Monoclinic HgCr4O7 from first principles

The starting structure is that of CdAl4O7 (C2/c), with Al replaced by Cr, and Cd replaced by Hg.

VASP relaxed the atoms and the lattice in PBE+U, with PBE PAW potentials (O, Cr_pv, Hg), a 520 eV cutoff, Gaussian smearing of 0.05 eV, U = 3.7 eV on Cr d and 3×3×5 k-points along the computed cell's own vectors. r2SCAN was run once at that geometry, with no U, from the same starting spins. Its potential for Cr has the 3p shell in the core. The spins are collinear and spin–orbit coupling is left out, so no moment has an orbital part. An atom's moment is the part within a sphere round it, so the atoms' moments needn't add up to the cell's. In a test, such moments on V to Ni lay typically 0.2 to 0.4 μB from measured ordered moments. In a test, a search of spin orders like the one below ended with antiparallel spins for three in four known antiferromagnets, and with parallel ones for seven in eight ferromagnets.

Computing times, on virtual CPUs of a shared Intel Xeon server
Method | k-points | Work | Runs | Total CPU time
PBE+U (VASP) | 3×3×5 | 1 cell of 24 atoms, relaxed | 6 | 4 h
r2SCAN (VASP) | 3×3×5 | 1 cell of 24 atoms, fixed geometry | 1 | 69 min
A total includes any relaxation, mostly from another method's geometry, and further runs for band edges, spin states, other properties or references, whose cells and meshes can differ.

A machine-learned potential finds that the relaxed structure, once disturbed, distorts and gains about 236 meV per atom or more. The PBE+U formation energy is against the pure elements, each relaxed by the same method but with no U on Cr. It includes the fitted corrections of Wang et al. (2021) that the Materials Project uses: −0.687 eV for each O and −1.999 eV for each Cr. In a test on known compounds, such values lay typically 0.05 eV per atom from measured enthalpies, and over 0.18 in one case of ten. It doesn't show whether the crystal is stable against other compounds.

The crystal is monoclinic, C2/c (No. 15), with a = 13.795 Å, b = 9.914 Å, c = 5.293 Å, β = 105.6°. These and the sites are of the conventional cell, and the computed one has 24 atoms.

Element | Site | Position | Spin moment in PBE+U (μB) | Spin moment in r2SCAN (μB)
O | 4e | 0, 0.4537, 1/4 | −0.06 | −0.03
O | 8f | 0.1397, 0.0587, 0.1308 | −0.07 | −0.03
O | 8f | 0.1023, 0.2324, 0.6189 | −0.06 | −0.04
O | 8f | 0.1717, 0.4308, 0.0081 | −0.05 | −0.02
Cr | 8f | 0.3147, 0.4040, 0.1635 | 2.95 | 2.86
Cr | 8f | 0.0973, 0.5746, 0.1333 | 3.00 | 2.97
Hg | 4e | 0, 0.1647, 1/4 | 0.06 | 0.08

Property | Method and value
Net spin moment of the 24-atom cell | PBE+U gives 24.00 μB, r2SCAN gives 24.00 μB
Formation energy | PBE+U gives −1.714 eV/atom
Volume | PBE+U gives 14.53 Å³ per atom

In PBE+U the state given has parallel spins, and a gap at the computed k-points. Its spins started with sizes of 4 μB on Cr. The crystal was first relaxed from a start with parallel spins, and two other patterns of signs were then tried at that geometry. The first state is the one given. The nearest other had antiparallel spins that cancel, and lay 43 meV per atom of Cr above it. An order that wasn't tried may lie lower. The relaxation kept the symmetry of the atoms and their starting spins. Any distortions of under 0.02 Å were then averaged out.